Crystal record: SnMo2ReS8 (P-6m2)

SnMo2ReS8 was derived from WMo2ReS8 (P-6m2; itself made from MoS2 by substitution) by replacing W by Sn.

Method
Structure relaxed by PBE+D3(BJ) in the program VASP.

Computing times, on virtual CPUs of a shared server
Method | k-points | One run
PBE+D3(BJ) (VASP) | 11×11×1 | 4.2 min on 2 CPUs
One run is the wall time to compute the 12-atom cell from scratch, at fixed geometry with those k-points, plus any analysis of its bands, orbitals and charges, which differs between methods.

A machine-learned potential finds that this structure, once disturbed, distorts and gains at least 15 meV per atom. The density of states is a broadened average over interpolated bands, and can be 20% or more from the value at the Fermi level itself. The formation energy's elemental references include the S8 molecule. The spins were started parallel, and another order may lie lower.

Structure
The crystal is hexagonal (P-6m2). Its primitive cell in extended XYZ format, in Å:
12
Lattice="3.2848 0 0 -1.6424 2.8447 0 0 0 23.7175" pbc="T T T"
S 1.642 0.948 4.473
S 0 1.896 1.665
S 1.642 0.948 7.516
S 0 1.896 22.053
S 1.642 0.948 16.201
S 0 1.896 13.319
S 1.642 0.948 19.244
S 0 1.896 10.399
Mo 0 1.896 5.998
Mo 0 1.896 17.72
Sn 1.642 0.948 0
Re 1.642 0.948 11.859

Properties
Formation energy (eV/atom): PBE+D3(BJ) gives −0.580
Spin moment per atom (μB): PBE+D3(BJ) gives 0.03
Volume per atom (Å³): PBE+D3(BJ) gives 18.47
Density of states within 0.4 eV of E_F (states/eV per atom): PBE+D3(BJ) gives 0.27

It has no band gap in PBE+D3(BJ), and the states at the Fermi level are mainly Re d.